Relaxed structures: Ta6C5

Biaxial strain was applied to Ta6C5 in the (001) plane. Positive strain is tensile. The atoms and the rest of the lattice relaxed, so that the only stress is the imposed one.

Ta6C5 (C2/m), relaxed in BEEF-vdW (VASP):
{"group": "C2/m", "cell": {"a": 5.464, "b": 9.475, "c": 5.458, "beta": 109.69}, "sites": [["C", "2a", 0, 0, 0], ["C", "4g", 0, 0.3328, 0], ["C", "4h", 0, 0.1643, 0.5], ["Ta", "4i", 0.2396, 0, 0.7599], ["Ta", "8j", 0.2442, 0.1736, 0.2479]]}

Ta6C5 (C2/m), relaxed in LDA (VASP):
{"group": "C2/m", "cell": {"a": 5.402, "b": 9.361, "c": 5.393, "beta": 109.69}, "sites": [["C", "2a", 0, 0, 0], ["C", "4g", 0, 0.333, 0], ["C", "4h", 0, 0.1644, 0.5], ["Ta", "4i", 0.2393, 0, 0.7606], ["Ta", "8j", 0.2438, 0.174, 0.2476]]}

Ta6C5 (C2/m), -2% biaxial strain in the (001) plane, relaxed in r2SCAN (our DFT code):
{"group": "C2/m", "cell": {"a": 5.336, "b": 9.254, "c": 5.502, "beta": 109.07}, "sites": [["C", "2a", 0, 0, 0], ["C", "4g", 0, 0.332, 0], ["C", "4h", 0, 0.1644, 0.5], ["Ta", "4i", 0.24, 0, 0.7579], ["Ta", "8j", 0.2455, 0.1729, 0.2486]]}

Ta6C5 (C2/m), -2% biaxial strain in the (001) plane, relaxed in PBEsol (our DFT code):
{"group": "C2/m", "cell": {"a": 5.312, "b": 9.207, "c": 5.476, "beta": 109.03}, "sites": [["C", "2a", 0, 0, 0], ["C", "4g", 0, 0.3323, 0], ["C", "4h", 0, 0.1646, 0.5], ["Ta", "4i", 0.2402, 0, 0.758], ["Ta", "8j", 0.2454, 0.1729, 0.2482]]}

Ta6C5 (C2/m), -2% biaxial strain in the (001) plane, relaxed in BEEF-vdW (VASP):
{"group": "C2/m", "cell": {"a": 5.355, "b": 9.285, "c": 5.522, "beta": 109.04}, "sites": [["C", "2a", 0, 0, 0], ["C", "4g", 0, 0.3321, 0], ["C", "4h", 0, 0.1645, 0.5], ["Ta", "4i", 0.2405, 0, 0.7573], ["Ta", "8j", 0.2459, 0.1725, 0.2486]]}

Ta6C5 (C2/m), -2% biaxial strain in the (001) plane, relaxed in r2SCAN+SOC (our DFT code):
{"group": "C2/m", "cell": {"a": 5.334, "b": 9.249, "c": 5.498, "beta": 109.09}, "sites": [["C", "2a", 0, 0, 0], ["C", "4g", 0, 0.332, 0], ["C", "4h", 0, 0.1644, 0.5], ["Ta", "4i", 0.2403, 0, 0.7576], ["Ta", "8j", 0.2457, 0.1727, 0.2485]]}

Ta6C5 (C2/m), -2% biaxial strain in the (001) plane, relaxed in HSE06 (our DFT code):
{"group": "C2/m", "cell": {"a": 5.323, "b": 9.236, "c": 5.485, "beta": 109.08}, "sites": [["C", "2a", 0, 0, 0], ["C", "4g", 0, 0.3324, 0], ["C", "4h", 0, 0.1644, 0.5], ["Ta", "4i", 0.2395, 0, 0.7584], ["Ta", "8j", 0.2448, 0.1734, 0.2481]]}

Ta6C5 (C2/m), -1% biaxial strain in the (001) plane, relaxed in r2SCAN (our DFT code):
{"group": "C2/m", "cell": {"a": 5.391, "b": 9.349, "c": 5.47, "beta": 109.39}, "sites": [["C", "2a", 0, 0, 0], ["C", "4g", 0, 0.3323, 0], ["C", "4h", 0, 0.1643, 0.5], ["Ta", "4i", 0.2396, 0, 0.7592], ["Ta", "8j", 0.2446, 0.1735, 0.2482]]}

Ta6C5 (C2/m), -1% biaxial strain in the (001) plane, relaxed in PBEsol (our DFT code):
{"group": "C2/m", "cell": {"a": 5.366, "b": 9.301, "c": 5.443, "beta": 109.37}, "sites": [["C", "2a", 0, 0, 0], ["C", "4g", 0, 0.3327, 0], ["C", "4h", 0, 0.1645, 0.5], ["Ta", "4i", 0.2398, 0, 0.7593], ["Ta", "8j", 0.2446, 0.1734, 0.2479]]}

Ta6C5 (C2/m), -1% biaxial strain in the (001) plane, relaxed in BEEF-vdW (VASP):
{"group": "C2/m", "cell": {"a": 5.41, "b": 9.379, "c": 5.489, "beta": 109.37}, "sites": [["C", "2a", 0, 0, 0], ["C", "4g", 0, 0.3324, 0], ["C", "4h", 0, 0.1644, 0.5], ["Ta", "4i", 0.2401, 0, 0.7587], ["Ta", "8j", 0.2451, 0.173, 0.2482]]}

Ta6C5 (C2/m), -1% biaxial strain in the (001) plane, relaxed in r2SCAN+SOC (our DFT code):
{"group": "C2/m", "cell": {"a": 5.388, "b": 9.344, "c": 5.466, "beta": 109.41}, "sites": [["C", "2a", 0, 0, 0], ["C", "4g", 0, 0.3324, 0], ["C", "4h", 0, 0.1643, 0.5], ["Ta", "4i", 0.2398, 0, 0.7591], ["Ta", "8j", 0.2448, 0.1733, 0.2482]]}

Ta6C5 (C2/m), -1% biaxial strain in the (001) plane, relaxed in HSE06 (our DFT code):
{"group": "C2/m", "cell": {"a": 5.377, "b": 9.33, "c": 5.454, "beta": 109.4}, "sites": [["C", "2a", 0, 0, 0], ["C", "4g", 0, 0.3327, 0], ["C", "4h", 0, 0.1643, 0.5], ["Ta", "4i", 0.2391, 0, 0.7597], ["Ta", "8j", 0.244, 0.1739, 0.2477]]}

Ta6C5 (C2/m), +1% biaxial strain in the (001) plane, relaxed in r2SCAN (our DFT code):
{"group": "C2/m", "cell": {"a": 5.5, "b": 9.538, "c": 5.413, "beta": 110.03}, "sites": [["C", "2a", 0, 0, 0], ["C", "4g", 0, 0.3332, 0], ["C", "4h", 0, 0.1642, 0.5], ["Ta", "4i", 0.2382, 0, 0.7621], ["Ta", "8j", 0.2427, 0.1748, 0.2478]]}

Ta6C5 (C2/m), +1% biaxial strain in the (001) plane, relaxed in PBEsol (our DFT code):
{"group": "C2/m", "cell": {"a": 5.474, "b": 9.489, "c": 5.384, "beta": 110.0}, "sites": [["C", "2a", 0, 0, 0], ["C", "4g", 0, 0.3335, 0], ["C", "4h", 0, 0.1644, 0.5], ["Ta", "4i", 0.2386, 0, 0.7619], ["Ta", "8j", 0.2427, 0.1746, 0.2473]]}

Ta6C5 (C2/m), +1% biaxial strain in the (001) plane, relaxed in BEEF-vdW (VASP):
{"group": "C2/m", "cell": {"a": 5.519, "b": 9.569, "c": 5.429, "beta": 110.01}, "sites": [["C", "2a", 0, 0, 0], ["C", "4g", 0, 0.3332, 0], ["C", "4h", 0, 0.1643, 0.5], ["Ta", "4i", 0.2389, 0, 0.7614], ["Ta", "8j", 0.2433, 0.1743, 0.2477]]}

Ta6C5 (C2/m), +1% biaxial strain in the (001) plane, relaxed in r2SCAN+SOC (our DFT code):
{"group": "C2/m", "cell": {"a": 5.497, "b": 9.533, "c": 5.409, "beta": 110.03}, "sites": [["C", "2a", 0, 0, 0], ["C", "4g", 0, 0.3333, 0], ["C", "4h", 0, 0.1642, 0.5], ["Ta", "4i", 0.2384, 0, 0.7619], ["Ta", "8j", 0.2429, 0.1746, 0.2478]]}

Ta6C5 (C2/m), +1% biaxial strain in the (001) plane, relaxed in HSE06 (our DFT code):
{"group": "C2/m", "cell": {"a": 5.485, "b": 9.518, "c": 5.399, "beta": 110.03}, "sites": [["C", "2a", 0, 0, 0], ["C", "4g", 0, 0.3335, 0], ["C", "4h", 0, 0.1641, 0.5], ["Ta", "4i", 0.2378, 0, 0.7624], ["Ta", "8j", 0.2422, 0.1751, 0.2473]]}

Ta6C5 (C2/m), +2% biaxial strain in the (001) plane, relaxed in r2SCAN (our DFT code):
{"group": "C2/m", "cell": {"a": 5.554, "b": 9.632, "c": 5.388, "beta": 110.34}, "sites": [["C", "2a", 0, 0, 0], ["C", "4g", 0, 0.3338, 0], ["C", "4h", 0, 0.1642, 0.5], ["Ta", "4i", 0.2373, 0, 0.7638], ["Ta", "8j", 0.2417, 0.1755, 0.2476]]}

Ta6C5 (C2/m), +2% biaxial strain in the (001) plane, relaxed in PBEsol (our DFT code):
{"group": "C2/m", "cell": {"a": 5.528, "b": 9.583, "c": 5.357, "beta": 110.32}, "sites": [["C", "2a", 0, 0, 0], ["C", "4g", 0, 0.334, 0], ["C", "4h", 0, 0.1644, 0.5], ["Ta", "4i", 0.2377, 0, 0.7634], ["Ta", "8j", 0.2418, 0.1753, 0.2472]]}

Ta6C5 (C2/m), +2% biaxial strain in the (001) plane, relaxed in BEEF-vdW (VASP):
{"group": "C2/m", "cell": {"a": 5.574, "b": 9.663, "c": 5.403, "beta": 110.32}, "sites": [["C", "2a", 0, 0, 0], ["C", "4g", 0, 0.3337, 0], ["C", "4h", 0, 0.1643, 0.5], ["Ta", "4i", 0.238, 0, 0.7629], ["Ta", "8j", 0.2423, 0.175, 0.2476]]}

Ta6C5 (C2/m), +2% biaxial strain in the (001) plane, relaxed in LDA (VASP):
{"group": "C2/m", "cell": {"a": 5.51, "b": 9.548, "c": 5.337, "beta": 110.33}, "sites": [["C", "2a", 0, 0, 0], ["C", "4g", 0, 0.334, 0], ["C", "4h", 0, 0.1644, 0.5], ["Ta", "4i", 0.2377, 0, 0.7634], ["Ta", "8j", 0.2419, 0.1754, 0.2473]]}

Ta6C5 (C2/m), +2% biaxial strain in the (001) plane, relaxed in r2SCAN+SOC (our DFT code):
{"group": "C2/m", "cell": {"a": 5.552, "b": 9.627, "c": 5.383, "beta": 110.34}, "sites": [["C", "2a", 0, 0, 0], ["C", "4g", 0, 0.3338, 0], ["C", "4h", 0, 0.1641, 0.5], ["Ta", "4i", 0.2375, 0, 0.7635], ["Ta", "8j", 0.2419, 0.1754, 0.2476]]}

Ta6C5 (C2/m), +2% biaxial strain in the (001) plane, relaxed in HSE06 (our DFT code):
{"group": "C2/m", "cell": {"a": 5.54, "b": 9.613, "c": 5.374, "beta": 110.34}, "sites": [["C", "2a", 0, 0, 0], ["C", "4g", 0, 0.334, 0], ["C", "4h", 0, 0.1641, 0.5], ["Ta", "4i", 0.2369, 0, 0.764], ["Ta", "8j", 0.2413, 0.1758, 0.2472]]}

Ta6C5 (C2/m), +2% biaxial strain in the (001) plane, other dimensions held, relaxed in r2SCAN (our DFT code):
{"group": "C2/m", "cell": {"a": 5.554, "b": 9.632, "c": 5.453, "beta": 110.08}, "sites": [["C", "2a", 0, 0, 0], ["C", "4g", 0, 0.3338, 0], ["C", "4h", 0, 0.1643, 0.5], ["Ta", "4i", 0.2362, 0, 0.7645], ["Ta", "8j", 0.2407, 0.1763, 0.2472]]}

Ta6C5 (C2/m), +2% biaxial strain in the (001) plane, other dimensions held, relaxed in PBEsol (our DFT code):
{"group": "C2/m", "cell": {"a": 5.529, "b": 9.583, "c": 5.424, "beta": 110.05}, "sites": [["C", "2a", 0, 0, 0], ["C", "4g", 0, 0.3341, 0], ["C", "4h", 0, 0.1645, 0.5], ["Ta", "4i", 0.2367, 0, 0.7641], ["Ta", "8j", 0.2409, 0.1761, 0.2467]]}

Ta6C5 (C2/m), +2% biaxial strain in the (001) plane, other dimensions held, relaxed in BEEF-vdW (VASP):
{"group": "C2/m", "cell": {"a": 5.574, "b": 9.663, "c": 5.47, "beta": 110.05}, "sites": [["C", "2a", 0, 0, 0], ["C", "4g", 0, 0.3338, 0], ["C", "4h", 0, 0.1644, 0.5], ["Ta", "4i", 0.237, 0, 0.7637], ["Ta", "8j", 0.2414, 0.1757, 0.2471]]}

Ta6C5 (C2/m), +2% biaxial strain in the (001) plane, other dimensions held, relaxed in r2SCAN+SOC (our DFT code):
{"group": "C2/m", "cell": {"a": 5.552, "b": 9.627, "c": 5.449, "beta": 110.08}, "sites": [["C", "2a", 0, 0, 0], ["C", "4g", 0, 0.3338, 0], ["C", "4h", 0, 0.1643, 0.5], ["Ta", "4i", 0.2365, 0, 0.7643], ["Ta", "8j", 0.2408, 0.1761, 0.2472]]}

Ta6C5 (C2/m), +2% biaxial strain in the (001) plane, other dimensions held, relaxed in HSE06 (our DFT code):
{"group": "C2/m", "cell": {"a": 5.54, "b": 9.613, "c": 5.438, "beta": 110.09}, "sites": [["C", "2a", 0, 0, 0], ["C", "4g", 0, 0.334, 0], ["C", "4h", 0, 0.1643, 0.5], ["Ta", "4i", 0.2359, 0, 0.7646], ["Ta", "8j", 0.2404, 0.1765, 0.2469]]}
